Relaxed structures: ZnTa2N4

In ZnTa2N4, one Zn atom in 4 was replaced by Li, Cu or Ga. All runs used one cell of 28 atoms, in which the atoms and the lattice relaxed.

ZnTa2N4 (I41/amd), relaxed in r2SCAN:
{"group": "I4_1/amd", "origin": 2, "cell": {"a": 6.172, "c": 8.727}, "sites": [["N", "16h", 0, 0.0218, 0.2609], ["Ta", "8d", 0, 0, 0.5], ["Zn", "4a", 0, 0.25, 0.875]]}

ZnTa2N4 (I41/amd), relaxed in PBEsol:
{"group": "I4_1/amd", "origin": 2, "cell": {"a": 6.147, "c": 8.69}, "sites": [["N", "16h", 0, 0.0208, 0.2603], ["Ta", "8d", 0, 0, 0.5], ["Zn", "4a", 0, 0.25, 0.875]]}

ZnTa2N4 (I41/amd), relaxed in r2SCAN+D3(BJ)-ATM:
{"group": "I4_1/amd", "origin": 2, "cell": {"a": 6.16, "c": 8.71}, "sites": [["N", "16h", 0, 0.0215, 0.2607], ["Ta", "8d", 0, 0, 0.5], ["Zn", "4a", 0, 0.25, 0.875]]}

ZnTa2N4 (I41/amd), relaxed in HISS:
{"group": "I4_1/amd", "origin": 2, "cell": {"a": 6.151, "c": 8.705}, "sites": [["N", "16h", 0, 0.0233, 0.2617], ["Ta", "8d", 0, 0, 0.5], ["Zn", "4a", 0, 0.25, 0.875]]}

Li substituting for Zn in ZnTa2N4 (I41/amd), 1 in 4, spin-polarized, relaxed in r2SCAN:
{"group": "P-4m2", "cell": {"a": 6.173, "c": 8.762}, "sites": [["Li", "1a", 0, 0, 0], ["N", "4j", 0, 0.2286, 0.6142], ["N", "4j", 0, 0.2778, 0.1408], ["N", "4k", 0.23, 0.5, 0.366], ["N", "4k", 0.2707, 0.5, 0.8861], ["Ta", "4j", 0, 0.2495, 0.3721], ["Ta", "4k", 0.2466, 0.5, 0.1236], ["Zn", "1c", 0.5, 0.5, 0.5], ["Zn", "2g", 0, 0.5, 0.7507]]}

Li substituting for Zn in ZnTa2N4 (I41/amd), 1 in 4, spin-polarized, relaxed in PBEsol:
{"group": "P-4m2", "cell": {"a": 6.145, "c": 8.732}, "sites": [["Li", "1a", 0, 0, 0], ["N", "4j", 0, 0.2299, 0.6145], ["N", "4j", 0, 0.2768, 0.1404], ["N", "4k", 0.2311, 0.5, 0.3664], ["N", "4k", 0.2697, 0.5, 0.8855], ["Ta", "4j", 0, 0.2495, 0.3723], ["Ta", "4k", 0.2468, 0.5, 0.1237], ["Zn", "1c", 0.5, 0.5, 0.5], ["Zn", "2g", 0, 0.5, 0.7505]]}

Li substituting for Zn in ZnTa2N4 (I41/amd), 1 in 4, spin-polarized, relaxed in r2SCAN+D3(BJ)-ATM:
{"group": "P-4m2", "cell": {"a": 6.16, "c": 8.746}, "sites": [["Li", "1a", 0, 0, 0], ["N", "4j", 0, 0.229, 0.6143], ["N", "4j", 0, 0.2772, 0.1405], ["N", "4k", 0.2303, 0.5, 0.3661], ["N", "4k", 0.2704, 0.5, 0.8859], ["Ta", "4j", 0, 0.2495, 0.3721], ["Ta", "4k", 0.2466, 0.5, 0.1235], ["Zn", "1c", 0.5, 0.5, 0.5], ["Zn", "2g", 0, 0.5, 0.7506]]}

Cu substituting for Zn in ZnTa2N4 (I41/amd), 1 in 4, spin-polarized, relaxed in r2SCAN:
{"group": "P-4m2", "cell": {"a": 6.165, "c": 8.73}, "sites": [["Cu", "1a", 0, 0, 0], ["N", "4j", 0, 0.2288, 0.6138], ["N", "4j", 0, 0.2709, 0.1356], ["N", "4k", 0.2287, 0.5, 0.3643], ["N", "4k", 0.2718, 0.5, 0.8856], ["Ta", "4j", 0, 0.2501, 0.3747], ["Ta", "4k", 0.2493, 0.5, 0.1246], ["Zn", "1c", 0.5, 0.5, 0.5], ["Zn", "2g", 0, 0.5, 0.7507]]}

Cu substituting for Zn in ZnTa2N4 (I41/amd), 1 in 4, spin-polarized, relaxed in PBEsol:
{"group": "P-4m2", "cell": {"a": 6.133, "c": 8.701}, "sites": [["Cu", "1a", 0, 0, 0], ["N", "4j", 0, 0.2302, 0.6141], ["N", "4j", 0, 0.2686, 0.135], ["N", "4k", 0.2301, 0.5, 0.3646], ["N", "4k", 0.2706, 0.5, 0.885], ["Ta", "4j", 0, 0.2502, 0.3746], ["Ta", "4k", 0.2488, 0.5, 0.1243], ["Zn", "1c", 0.5, 0.5, 0.5], ["Zn", "2g", 0, 0.5, 0.7508]]}

Cu substituting for Zn in ZnTa2N4 (I41/amd), 1 in 4, spin-polarized, relaxed in r2SCAN+D3(BJ)-ATM:
{"group": "P-4m2", "cell": {"a": 6.153, "c": 8.712}, "sites": [["Cu", "1a", 0, 0, 0], ["N", "4j", 0, 0.2292, 0.614], ["N", "4j", 0, 0.2705, 0.1354], ["N", "4k", 0.229, 0.5, 0.3644], ["N", "4k", 0.2715, 0.5, 0.8854], ["Ta", "4j", 0, 0.2501, 0.3747], ["Ta", "4k", 0.2493, 0.5, 0.1246], ["Zn", "1c", 0.5, 0.5, 0.5], ["Zn", "2g", 0, 0.5, 0.7507]]}

Ga substituting for Zn in ZnTa2N4 (I41/amd), 1 in 4, relaxed in r2SCAN:
{"group": "P-4m2", "cell": {"a": 6.159, "c": 8.71}, "sites": [["Ga", "1a", 0, 0, 0], ["N", "4j", 0, 0.2293, 0.614], ["N", "4j", 0, 0.264, 0.1306], ["N", "4k", 0.228, 0.5, 0.3627], ["N", "4k", 0.2713, 0.5, 0.8848], ["Ta", "4j", 0, 0.2501, 0.3766], ["Ta", "4k", 0.253, 0.5, 0.1252], ["Zn", "1c", 0.5, 0.5, 0.5], ["Zn", "2g", 0, 0.5, 0.7493]]}

Ga substituting for Zn in ZnTa2N4 (I41/amd), 1 in 4, relaxed in PBEsol:
{"group": "P-4m2", "cell": {"a": 6.136, "c": 8.672}, "sites": [["Ga", "1a", 0, 0, 0], ["N", "4j", 0, 0.2301, 0.6149], ["N", "4j", 0, 0.2638, 0.1306], ["N", "4k", 0.2291, 0.5, 0.3636], ["N", "4k", 0.2701, 0.5, 0.8844], ["Ta", "4j", 0, 0.2501, 0.3765], ["Ta", "4k", 0.2529, 0.5, 0.1253], ["Zn", "1c", 0.5, 0.5, 0.5], ["Zn", "2g", 0, 0.5, 0.7492]]}

Ga substituting for Zn in ZnTa2N4 (I41/amd), 1 in 4, relaxed in r2SCAN+D3(BJ)-ATM:
{"group": "P-4m2", "cell": {"a": 6.148, "c": 8.692}, "sites": [["Ga", "1a", 0, 0, 0], ["N", "4j", 0, 0.2295, 0.6142], ["N", "4j", 0, 0.2638, 0.1305], ["N", "4k", 0.2284, 0.5, 0.3629], ["N", "4k", 0.271, 0.5, 0.8847], ["Ta", "4j", 0, 0.2501, 0.3766], ["Ta", "4k", 0.2529, 0.5, 0.1252], ["Zn", "1c", 0.5, 0.5, 0.5], ["Zn", "2g", 0, 0.5, 0.7493]]}
